Relaxed structures: VMo4Si10

The amount of As in VMo4Si10 was varied, by putting it in place of one Si atom (site 1 of 5) in cells of 30 and 15 atoms. In each cell the atoms and the lattice relaxed.

VMo4Si10 (I4/mmm), relaxed in LDA (CP2K):
{"group": "I4/mmm", "cell": {"a": 3.16, "c": 38.785}, "sites": [["Mo", "4e", 0, 0, 0.1998], ["Mo", "4e", 0, 0, 0.4005], ["Si", "4e", 0, 0, 0.0652], ["Si", "4e", 0, 0, 0.1322], ["Si", "4e", 0, 0, 0.2671], ["Si", "4e", 0, 0, 0.3335], ["Si", "4e", 0, 0, 0.4684], ["V", "2a", 0, 0, 0]]}

As substituting for Si (site 1 of 5) in VMo4Si10 (I4/mmm), 5% As, relaxed in r2SCAN (our DFT code):
30
Lattice="-3.1956 3.1956 0 -3.1956 -3.1956 0 1.5978 1.5978 19.5362" pbc="T T T"
V -3.196 0 0.002
V 0 0 0.002
Si -1.598 -1.598 1.232
As -1.598 1.598 1.198
Si -3.196 0 2.613
Si 0 0 2.613
Mo -1.598 -1.598 3.899
Mo -1.598 1.598 3.914
Si -3.196 0 5.191
Si 0 0 5.191
Si -1.598 -1.598 6.526
Si -1.598 1.598 6.525
Mo -3.196 0 7.813
Mo 0 0 7.813
Si -1.598 -1.598 9.102
Si -1.598 1.598 9.102
Si -3.196 0 10.44
Si 0 0 10.441
Mo -1.598 -1.598 11.725
Mo -1.598 1.598 11.725
Si -3.196 0 13.014
Si 0 0 13.019
Si -1.598 -1.598 14.357
Si -1.598 1.598 14.357
Mo -3.196 0 15.629
Mo 0 0 15.642
Si -1.598 -1.598 16.96
Si -1.598 1.598 16.96
Si -3.196 0 18.206
Si 0 0 18.297

As substituting for Si (site 1 of 5) in VMo4Si10 (I4/mmm), 5% As, relaxed in PBEsol (our DFT code):
30
Lattice="-3.1839 3.1839 0 -3.1838 -3.1838 0 1.5919 1.5919 19.5375" pbc="T T T"
V -3.184 0 0.004
V 0 0 0.004
Si -1.592 -1.592 1.236
As -1.592 1.592 1.201
Si -3.184 0 2.607
Si 0 0 2.607
Mo -1.592 -1.592 3.899
Mo -1.592 1.592 3.913
Si -3.184 0 5.191
Si 0 0 5.191
Si -1.592 -1.592 6.524
Si -1.592 1.592 6.522
Mo -3.184 0 7.813
Mo 0 0 7.813
Si -1.592 -1.592 9.104
Si -1.592 1.592 9.104
Si -3.184 0 10.439
Si 0 0 10.439
Mo -1.592 -1.592 11.726
Mo -1.592 1.592 11.725
Si -3.184 0 13.018
Si 0 0 13.022
Si -1.592 -1.592 14.357
Si -1.592 1.592 14.357
Mo -3.184 0 15.632
Mo 0 0 15.643
Si -1.592 -1.592 16.964
Si -1.592 1.592 16.964
Si -3.184 0 18.212
Si 0 0 18.296

As substituting for Si (site 1 of 5) in VMo4Si10 (I4/mmm), 5% As, relaxed in HSE06 (our DFT code):
30
Lattice="-3.1829 3.1829 0 -3.1829 -3.1829 0 1.5915 1.5915 19.4869" pbc="T T T"
V -3.183 0 0.005
V 0 0 0.005
Si -1.591 -1.591 1.223
As -1.591 1.591 1.195
Si -3.183 0 2.606
Si 0 0 2.606
Mo -1.591 -1.591 3.886
Mo -1.591 1.591 3.901
Si -3.183 0 5.17
Si 0 0 5.17
Si -1.591 -1.591 6.512
Si -1.591 1.591 6.511
Mo -3.183 0 7.792
Mo 0 0 7.792
Si -1.591 -1.591 9.074
Si -1.591 1.591 9.074
Si -3.183 0 10.418
Si 0 0 10.419
Mo -1.591 -1.591 11.696
Mo -1.591 1.591 11.696
Si -3.183 0 12.978
Si 0 0 12.982
Si -1.591 -1.591 14.327
Si -1.591 1.591 14.327
Mo -3.183 0 15.591
Mo 0 0 15.605
Si -1.591 -1.591 16.913
Si -1.591 1.591 16.913
Si -3.183 0 18.168
Si 0 0 18.259

As substituting for Si (site 1 of 5) in VMo4Si10 (I4/mmm), 10% As, relaxed in r2SCAN (our DFT code):
15
Lattice="0 -3.2052 0 -3.2052 0 0 1.6026 -1.6026 -19.565" pbc="T T T"
As 0 -3.205 -18.391
Si -1.603 -1.603 -16.894
Mo 0 -3.205 -15.633
Si -1.603 -1.603 -14.336
Si 0 -3.205 -13.012
Mo -1.603 -1.603 -11.734
Si 0 -3.205 -10.438
Si -1.603 -1.603 -9.102
Mo 0 -3.205 -7.825
Si -1.603 -1.603 -6.532
Si 0 -3.205 -5.194
Mo -1.603 -1.603 -3.92
Si 0 -3.205 -2.598
Si -1.603 -1.603 -1.34
V 0 -3.205 -0.007

As substituting for Si (site 1 of 5) in VMo4Si10 (I4/mmm), 10% As, relaxed in PBEsol (our DFT code):
15
Lattice="0 -3.1926 0 -3.1926 0 0 1.5963 -1.5963 -19.5608" pbc="T T T"
As 0 -3.193 -18.377
Si -1.596 -1.596 -16.899
Mo 0 -3.193 -15.633
Si -1.596 -1.596 -14.336
Si 0 -3.193 -13.012
Mo -1.596 -1.596 -11.733
Si 0 -3.193 -10.436
Si -1.596 -1.596 -9.103
Mo 0 -3.193 -7.824
Si -1.596 -1.596 -6.529
Si 0 -3.193 -5.194
Mo -1.596 -1.596 -3.917
Si 0 -3.193 -2.595
Si -1.596 -1.596 -1.335
V 0 0 -0.003

As substituting for Si (site 1 of 5) in VMo4Si10 (I4/mmm), 10% As, relaxed in HSE06 (our DFT code):
15
Lattice="0 -3.1919 0 -3.1919 0 0 1.596 -1.596 -19.495" pbc="T T T"
As 0 -3.192 -18.325
Si -1.596 -1.596 -16.849
Mo 0 -3.192 -15.587
Si -1.596 -1.596 -14.299
Si 0 -3.192 -12.967
Mo -1.596 -1.596 -11.696
Si 0 -3.192 -10.407
Si -1.596 -1.596 -9.065
Mo 0 -3.192 -7.796
Si -1.596 -1.596 -6.509
Si 0 -3.192 -5.164
Mo -1.596 -1.596 -3.9
Si 0 -3.192 -2.584
Si -1.596 -1.596 -1.318
V 0 0 0.001

As substituting for Si (site 1 of 5) in VMo4Si10 (I4/mmm), 10% As, relaxed in LDA (CP2K):
15
Lattice="0 -3.177 0 -3.177 0 0 1.5885 -1.5885 -19.4299" pbc="T T T"
As 0 -3.177 -18.258
Si -1.589 -1.589 -16.788
Mo 0 -3.177 -15.53
Si -1.588 -1.589 -14.241
Si 0 -3.177 -12.927
Mo -1.589 -1.589 -11.655
Si 0 -3.177 -10.365
Si -1.589 -1.589 -9.043
Mo 0 -3.177 -7.77
Si -1.589 -1.589 -6.485
Si 0 -3.177 -5.158
Mo -1.588 -1.589 -3.889
Si 0 -3.177 -2.572
Si -1.589 -1.589 -1.326
V 0 0 -0.003
